Relaxed structures: MnCoGe

In MnCoGe, one Ge atom in 12 was replaced by V, W or Ir. All runs used one cell of 36 atoms, in which the atoms and the lattice relaxed.

V substituting for Ge in MnCoGe (P63/mmc), 1 in 12, spin-polarized, relaxed in PBEsol (doubtful):
{"group": "P-62m", "cell": {"a": 6.959, "c": 10.002}, "sites": [["Co", "2e", 0, 0, 0.2561], ["Co", "3f", 0, 0.333, 0], ["Co", "3g", 0, 0.3329, 0.5], ["Co", "4h", "1/3", "2/3", 0.2496], ["Ge", "1b", 0, 0, 0.5], ["Ge", "2c", "1/3", "2/3", 0], ["Ge", "2d", "1/3", "2/3", 0.5], ["Ge", "6i", 0, 0.3314, 0.2458], ["Mn", "6i", 0, 0.6649, 0.3738], ["Mn", "6i", 0, 0.6675, 0.124], ["V", "1a", 0, 0, 0]]}

W substituting for Ge in MnCoGe (P63/mmc), 1 in 12, spin-polarized, relaxed in PBEsol:
{"group": "P-62m", "cell": {"a": 6.976, "c": 10.007}, "sites": [["Co", "2e", 0, 0, 0.2598], ["Co", "3f", 0, 0.3441, 0], ["Co", "3g", 0, 0.3328, 0.5], ["Co", "4h", "1/3", "2/3", 0.2493], ["Ge", "1b", 0, 0, 0.5], ["Ge", "2c", "1/3", "2/3", 0], ["Ge", "2d", "1/3", "2/3", 0.5], ["Ge", "6i", 0, 0.3321, 0.2458], ["Mn", "6i", 0, 0.6642, 0.3738], ["Mn", "6i", 0, 0.6708, 0.1237], ["W", "1a", 0, 0, 0]]}

Ir substituting for Ge in MnCoGe (P63/mmc), 1 in 12, spin-polarized, relaxed in PBEsol:
{"group": "P-62m", "cell": {"a": 6.972, "c": 9.999}, "sites": [["Co", "2e", 0, 0, 0.2578], ["Co", "3f", 0, 0.3463, 0], ["Co", "3g", 0, 0.3335, 0.5], ["Co", "4h", "1/3", "2/3", 0.2468], ["Ge", "1b", 0, 0, 0.5], ["Ge", "2c", "1/3", "2/3", 0], ["Ge", "2d", "1/3", "2/3", 0.5], ["Ge", "6i", 0, 0.3338, 0.2472], ["Ir", "1a", 0, 0, 0], ["Mn", "6i", 0, 0.6645, 0.3737], ["Mn", "6i", 0, 0.6787, 0.1204]]}
